Trigonal B8N5P3 from first principles

The starting structure is that of BN (P6_3/mmc), with 3/8 of the N replaced by P in one ordered arrangement.

Method
VASP relaxed the cell in r2SCAN+D3(BJ), with PBE PAW potentials (B, N, P), a 520 eV cutoff, Gaussian smearing of 0.1 eV.

Computing times, on virtual CPUs of a shared server
Method | k-points | One run
r2SCAN+D3(BJ) (VASP) | 14×14×1 | not given
r2SCAN+D3(BJ) (GPAW) | 14×14×1 | 11 min on 8 CPUs
One run is the wall time to compute the 16-atom cell from scratch, at fixed geometry with those k-points, plus any analysis of its bands, orbitals and charges, which differs between methods.

A machine-learned potential finds that this structure, once disturbed, distorts and gains at least 203 meV per atom. The density of states is a broadened average over interpolated bands, and can be 20% or more from the value at the Fermi level itself. The formation energy's elemental references include orthorhombic P.

Structure
Trigonal, P3m1 (No. 156), with a = 2.554 Å, c = 29.337 Å
B 1b (1/3, 2/3, 0.1639), 1b (1/3, 2/3, 0.1078), 1b (1/3, 2/3, 0.4380), 1b (1/3, 2/3, 0.3249), 1b (1/3, 2/3, 0.6646), 1b (1/3, 2/3, 0.5512), 1b (1/3, 2/3, 0.9468), 1b (1/3, 2/3, 0.7777)
N 1a (0, 0, 0.3248), 1c (2/3, 1/3, 0.4379), 1a (0, 0, 0.5510), 1c (2/3, 1/3, 0.6643), 1c (2/3, 1/3, 0.9469)
P 1a (0, 0, 0.0652), 1c (2/3, 1/3, 0.2065), 1a (0, 0, 0.8284)

Properties
Formation energy (eV/atom): r2SCAN+D3(BJ) gives −0.419
Volume per atom (Å³): r2SCAN+D3(BJ) gives 10.36
Density of states within 0.4 eV of E_F (states/eV per atom): r2SCAN+D3(BJ) gives 0.12

It has no band gap in r2SCAN+D3(BJ), and the states at the Fermi level are mainly P p and B p.